Crystal record: BeIn2SiC2 (P-6m2)

This crystal was modelled from BeAg2SiC2 (P-6m2; itself made from LiBC by substitution) by replacing Ag by In.

The geometry is from rev-vdW-DF2 (VASP, 520 eV cutoff) under symmetry constraints.

Computing times, on virtual CPUs of a shared server
Method | k-points | One run
rev-vdW-DF2 (VASP) | 15×15×4 | 2.2 min on 1 CPU
One run is the wall time to compute the 6-atom cell from scratch, at fixed geometry with those k-points, plus any analysis of its bands, orbitals and charges, which differs between methods.

A machine-learned potential finds that this structure, once disturbed, distorts and gains at least 6 meV per atom. The density of states is a broadened average over interpolated bands, and can be 20% or more from the value at the Fermi level itself. The formation energy's elemental references include diamond-cubic C.

The crystal is hexagonal (P-6m2). Its primitive cell in POSCAR format:
BeIn2SiC2
1.0
3.1447 0 0
-1.5724 2.7234 0
0 0 11.4164
Be C Si In
1 2 1 2
Direct
0.3333 0.6667 0.5
0 0 0.5
0.3333 0.6667 0
0 0 0
0.6667 0.3333 0.6809
0.6667 0.3333 0.3191

Property | rev-vdW-DF2
Formation energy (eV/atom) | 0.437
Volume per atom (Å³) | 16.30
Density of states at E_F (states/eV per atom) | 0.22

It has no band gap in rev-vdW-DF2, and the states at the Fermi level are mainly C p and In p.

In rev-vdW-DF2 it is unstable against its elements.